Relaxed structures: UReB4

Films of UReB4 with (010) faces were cut to different thicknesses. Each has the bulk's composition, and bare surfaces. Indices refer to the conventional cell of the ordered crystal (Cmmm). The in-plane lattice was held at the bulk's, and all atoms relaxed.

UReB4 (Cmmm), relaxed in r2SCAN:
{"group": "Cmmm", "cell": {"a": 7.28, "b": 9.32, "c": 3.599}, "sites": [["B", "4h", 0.1197, 0.5, 0.5], ["B", "4j", 0, 0.093, 0.5], ["B", "8q", 0.2242, 0.1594, 0.5], ["Re", "4g", 0.1872, 0, 0], ["U", "4i", 0, 0.3001, 0]]}

The (010) surface of UReB4 (Cmmm), 4.6 Å film, relaxed in r2SCAN:
12
Lattice="3.599 0 0 0 7.2796 0 0 0 16.7104" pbc="T T F"
U 0 0 6.619
B 1.8 1.916 6.946
B 1.8 5.364 6.946
B 1.8 3.64 7.424
B 1.8 0.859 8.355
Re 0 2.321 8.355
Re 0 4.959 8.355
B 1.8 6.42 8.355
B 1.8 3.64 9.286
B 1.8 1.916 9.764
B 1.8 5.364 9.764
U 0 0 10.091

The (010) surface of UReB4 (Cmmm), 4.6 Å film, relaxed in PBEsol:
12
Lattice="3.5678 0 0 0 7.255 0 0 0 16.7104" pbc="T T F"
U 0 0 6.625
B 1.784 1.904 6.951
B 1.784 5.351 6.951
B 1.784 3.628 7.432
B 1.784 0.854 8.355
Re 0 2.319 8.355
Re 0 4.936 8.355
B 1.784 6.401 8.355
B 1.784 3.628 9.279
B 1.784 1.904 9.759
B 1.784 5.351 9.759
U 0 0 10.085

The (010) surface of UReB4 (Cmmm), 9.3 Å film, relaxed in r2SCAN:
24
Lattice="3.599 0 0 0 7.2796 0 0 0 21.3545" pbc="T T F"
U 0 0 6.627
B 1.8 1.894 6.949
B 1.8 5.386 6.949
B 1.8 3.64 7.384
Re 0 2.284 8.321
Re 0 4.996 8.321
B 1.8 0.868 8.401
B 1.8 6.412 8.401
B 1.8 3.64 9.164
B 1.8 2.016 9.835
B 1.8 5.263 9.835
U 0 0 10.22
U 0 3.64 11.135
B 1.8 1.624 11.519
B 1.8 5.656 11.519
B 1.8 0 12.19
Re 0 1.356 13.034
B 1.8 2.772 12.953
B 1.8 4.508 12.953
Re 0 5.924 13.034
B 1.8 0 13.971
B 1.8 1.746 14.405
B 1.8 5.534 14.405
U 0 3.64 14.727

The (010) surface of UReB4 (Cmmm), 9.3 Å film, relaxed in PBEsol:
24
Lattice="3.5678 0 0 0 7.255 0 0 0 21.3545" pbc="T T F"
U 0 0 6.642
B 1.784 1.878 6.965
B 1.784 5.377 6.965
B 1.784 3.628 7.398
Re 0 2.283 8.322
Re 0 4.972 8.322
B 1.784 0.863 8.413
B 1.784 6.392 8.413
B 1.784 3.628 9.171
B 1.784 2.009 9.839
B 1.784 5.246 9.839
U 0 0 10.223
U 0 3.628 11.132
B 1.784 1.619 11.515
B 1.784 5.636 11.515
B 1.784 0 12.183
B 1.784 2.764 12.941
B 1.784 4.491 12.941
Re 0 1.344 13.032
Re 0 5.911 13.032
B 1.784 0 13.956
B 1.784 1.749 14.389
B 1.784 5.506 14.389
U 0 3.628 14.712

The (010) surface of UReB4 (Cmmm), 13.9 Å film, relaxed in r2SCAN:
36
Lattice="3.599 0 0 0 7.2796 0 0 0 25.9985" pbc="T T F"
U 0 0 6.617
B 1.8 1.894 6.941
B 1.8 5.385 6.941
B 1.8 3.64 7.375
Re 0 2.285 8.31
Re 0 4.994 8.31
B 1.8 0.868 8.392
B 1.8 6.411 8.392
B 1.8 3.64 9.156
B 1.8 2.024 9.83
B 1.8 5.256 9.83
U 0 0 10.208
U 0 3.64 11.137
B 1.8 1.64 11.519
B 1.8 5.64 11.519
B 1.8 0 12.133
Re 0 1.365 12.999
B 1.8 2.769 12.999
B 1.8 4.51 12.999
Re 0 5.915 12.999
B 1.8 0 13.866
B 1.8 1.64 14.48
B 1.8 5.64 14.48
U 0 3.64 14.861
U 0 0 15.791
B 1.8 2.024 16.168
B 1.8 5.256 16.168
B 1.8 3.64 16.843
B 1.8 0.868 17.607
B 1.8 6.411 17.607
Re 0 2.285 17.689
Re 0 4.994 17.689
B 1.8 3.64 18.623
B 1.8 1.894 19.058
B 1.8 5.385 19.058
U 0 0 19.382

The (010) surface of UReB4 (Cmmm), 13.9 Å film, relaxed in PBEsol:
36
Lattice="3.5678 0 0 0 7.255 0 0 0 25.9985" pbc="T T F"
U 0 0 6.64
B 1.784 1.879 6.964
B 1.784 5.376 6.964
B 1.784 3.628 7.397
Re 0 2.284 8.319
Re 0 4.971 8.319
B 1.784 0.864 8.412
B 1.784 6.391 8.412
B 1.784 3.628 9.171
B 1.784 2.016 9.842
B 1.784 5.239 9.842
U 0 0 10.219
U 0 3.628 11.143
B 1.784 1.634 11.522
B 1.784 5.621 11.522
B 1.784 0 12.135
Re 0 1.356 12.999
B 1.784 2.761 12.999
B 1.784 4.494 12.999
Re 0 5.899 12.999
B 1.784 0 13.864
B 1.784 1.634 14.476
B 1.784 5.621 14.476
U 0 3.628 14.855
U 0 0 15.78
B 1.784 2.016 16.157
B 1.784 5.239 16.157
B 1.784 3.628 16.828
B 1.784 0.864 17.587
B 1.784 6.391 17.587
Re 0 2.284 17.679
Re 0 4.971 17.679
B 1.784 3.628 18.601
B 1.784 1.879 19.035
B 1.784 5.376 19.035
U 0 0 19.359
